Computed properties of TiCr2Co9 (P4/mmm)

This crystal was built from TiCr2Pt9 (P4/mmm) by replacing Pt by Co.

Method
r2SCAN: meta-GGA DFT, gave the structure
HSE06: hybrid DFT, relaxed for itself
PBEsol: plane-wave DFT, relaxed for itself
MACE-MPA-0: machine-learned potential, relaxed for itself

Computing times, on virtual CPUs of a shared Intel Xeon server
Method | k-points | One run
r2SCAN | 8×8×3 | 93 s on 1 CPU
PBEsol | 8×8×3 | 70 s on 1 CPU
r2SCAN (second run) | 8×8×3 | 51 s on 1 CPU
HSE06 | 8×8×3 | 95 s on 6 CPUs
MACE-MPA-0 | n/a | under 1 s on 1 CPU
PBEsol+DMFT (w2dynamics) | 10×10×4 | not given
One run is the wall time to compute the 12-atom cell from scratch, at fixed geometry with those k-points, plus any analysis of its bands, orbitals and charges, which differs between methods. DMFT's k-points and times are for primitive cells, which can have fewer atoms, and one run covers its bands and all the iterations of its loop.

The properties listed below are for a state with no moment on Co or Cr. HSE06 tends to make a metal's bands too wide and its moments too large, so a GGA is often nearer to measurement. The density of states is a broadened average over interpolated bands, and can be 20% or more from the value at the Fermi level itself. A review of the runs doubts the formation energy from r2SCAN, r2SCAN (second run) and HSE06, as a missing or small moment may come from starting with too little spin, or none.

Properties
Property | Method and value
Formation energy (eV/atom) | r2SCAN gives 0.157, HSE06 gives 0.724, PBEsol gives −0.117, MACE-MPA-0 gives −0.064
Volume per atom (Å³) | r2SCAN gives 10.48, HSE06 gives 10.32, PBEsol gives 10.40, MACE-MPA-0 gives 11.18
Bulk modulus (GPa) | r2SCAN gives 272, PBEsol gives 274, MACE-MPA-0 gives 193
Density of states within 0.4 eV of E_F (states/eV per atom) | r2SCAN gives 1.04, HSE06 gives 0.56, PBEsol gives 1.18
Shear modulus (GPa) | r2SCAN gives 166, PBEsol gives 166, MACE-MPA-0 gives 108
Debye temperature from elasticity (K) | r2SCAN gives 648, PBEsol gives 648, MACE-MPA-0 gives 529

It has no band gap in r2SCAN, and the states at the Fermi level are mainly Co d. It has none in HSE06 either. Dynamical mean-field theory (PBEsol+DMFT in w2dynamics; U = 7.3 eV and J = 0.88 eV on Co d; U = 4.5 eV and J = 0.7 eV on Cr d; U = 3.7 eV and J = 0.57 eV on Ti d) describes the paramagnet at 600 K. Such results depend on U and J. The paramagnet is a Fermi liquid. It has a mass enhancement of 1.5 and no large unscreened d moment.

Stability
At 0 K, MACE-MPA-0 finds no imaginary vibration in a supercell of 48 atoms. In r2SCAN it is unstable against its elements.

Structure
Tetragonal, P4/mmm (No. 123), with a = 3.471 Å, c = 10.439 Å
Ti 1a (0, 0, 0)
Cr 2g (0, 0, 0.3333)
Co 1c (1/2, 1/2, 0), 2e (0, 1/2, 1/2), 2h (1/2, 1/2, 0.3372), 4i (0, 1/2, 0.1775)